Relaxed structures: SiO2

A uniaxial stress strained SiO2 along [001]. Positive strain is tensile. The atoms and the rest of the lattice relaxed, so that the only stress is the imposed one.

SiO2 (P43212), -1.5% uniaxial strain along [001], relaxed in PBEsol (VASP):
{"group": "P4_32_12", "cell": {"a": 7.552, "c": 8.957}, "sites": [["O", "8b", 0.0447, 0.381, 0.3808], ["O", "8b", 0.1127, 0.8726, 0.0385], ["O", "8b", 0.1382, 0.1924, 0.145], ["Si", "4a", 0.079, 0.079, 0], ["Si", "8b", 0.1234, 0.6687, 0.9844]]}

SiO2 (P43212), -0.75% uniaxial strain along [001], relaxed in PBEsol (VASP):
{"group": "P4_32_12", "cell": {"a": 7.545, "c": 9.025}, "sites": [["O", "8b", 0.0409, 0.3824, 0.3748], ["O", "8b", 0.1116, 0.8703, 0.0361], ["O", "8b", 0.1387, 0.189, 0.1445], ["Si", "4a", 0.0774, 0.0774, 0], ["Si", "8b", 0.1245, 0.667, 0.9808]]}

SiO2 (P43212), +0.75% uniaxial strain along [001], relaxed in PBEsol (VASP):
{"group": "P4_32_12", "cell": {"a": 7.523, "c": 9.162}, "sites": [["O", "8b", 0.0337, 0.3849, 0.3635], ["O", "8b", 0.1094, 0.8659, 0.0317], ["O", "8b", 0.1395, 0.1828, 0.1434], ["Si", "4a", 0.0745, 0.0745, 0], ["Si", "8b", 0.1265, 0.6637, 0.974]]}

SiO2 (P43212), +1.5% uniaxial strain along [001], relaxed in PBEsol (VASP):
{"group": "P4_32_12", "cell": {"a": 7.51, "c": 9.23}, "sites": [["O", "8b", 0.0299, 0.3862, 0.3579], ["O", "8b", 0.1082, 0.8636, 0.0294], ["O", "8b", 0.1397, 0.1797, 0.1428], ["Si", "4a", 0.0729, 0.0729, 0], ["Si", "8b", 0.1275, 0.6619, 0.9706]]}

SiO2 (P43212), +1.5% uniaxial strain along [001], other dimensions held, relaxed in PBEsol (VASP):
{"group": "P4_32_12", "cell": {"a": 7.535, "c": 9.23}, "sites": [["O", "8b", 0.0295, 0.386, 0.3566], ["O", "8b", 0.1077, 0.8634, 0.0282], ["O", "8b", 0.1396, 0.1798, 0.1424], ["Si", "4a", 0.0725, 0.0725, 0], ["Si", "8b", 0.1275, 0.6619, 0.9696]]}
